Computed properties of Zr6Ag3AlIn2 (Cmmm)

Zr6Ag3AlIn2 was built from Zr2AgAl (P4/mmm) by replacing 66.7% of the Al by In in an ordered pattern.

Method
r2SCAN: meta-GGA DFT, gave the structure
PBEsol: plane-wave DFT, relaxed for itself
PET-MAD-S 1.6: machine-learned potential, relaxed for itself

Computing times, on virtual CPUs of a shared Intel Xeon server
Method | k-points | One run
r2SCAN | 7×7×4 | 3.2 min on 2 CPUs
PBEsol | 7×7×4 | 3.9 min on 1 CPU
PET-MAD-S 1.6 | n/a | under 1 s on 1 CPU
One run is the wall time to compute the 12-atom cell from scratch, at fixed geometry with those k-points, plus any analysis of its bands, orbitals and charges, which differs between methods.

The density of states is a broadened average over interpolated bands, and can be 20% or more from the value at the Fermi level itself.

Structure
data_Zr6Ag3AlIn2
_symmetry_space_group_name_H-M 'Cmmm'
_symmetry_Int_Tables_number 65
_cell_length_a 4.4
_cell_length_b 13.199
_cell_length_c 8.408
_cell_angle_alpha 90
_cell_angle_beta 90
_cell_angle_gamma 90
loop_
_atom_site_label
_atom_site_fract_x
_atom_site_fract_y
_atom_site_fract_z
In1 0 0.3363 0.5
Al1 0 0 0.5
Zr1 0 0.1655 0.245
Zr2 0 0.5 0.2461
Ag1 0 0.3332 0
Ag2 0 0 0

Stability
At 0 K, r2SCAN finds no imaginary vibration at the zone centre. Its r2SCAN energy of mixing from Zr2AgAl and Zr2AgIn in the P4/mmm structure is +8 meV/atom.

Properties
Property | r2SCAN | PBEsol | PET-MAD-S 1.6
Formation energy (eV/atom) | −0.243 | −0.260 | −0.209
Volume per atom (Å³) | 20.34 | 19.70 | 20.35
Bulk modulus (GPa) | n/a | 112 | 99
Density of states within 0.4 eV of E_F (states/eV per atom) | 0.74 | 0.76 | n/a
Shear modulus (GPa) | n/a | 47 | 29
Debye temperature from elasticity (K) | n/a | 300 | 240

It has no band gap in r2SCAN, and the states at the Fermi level are mainly Zr d.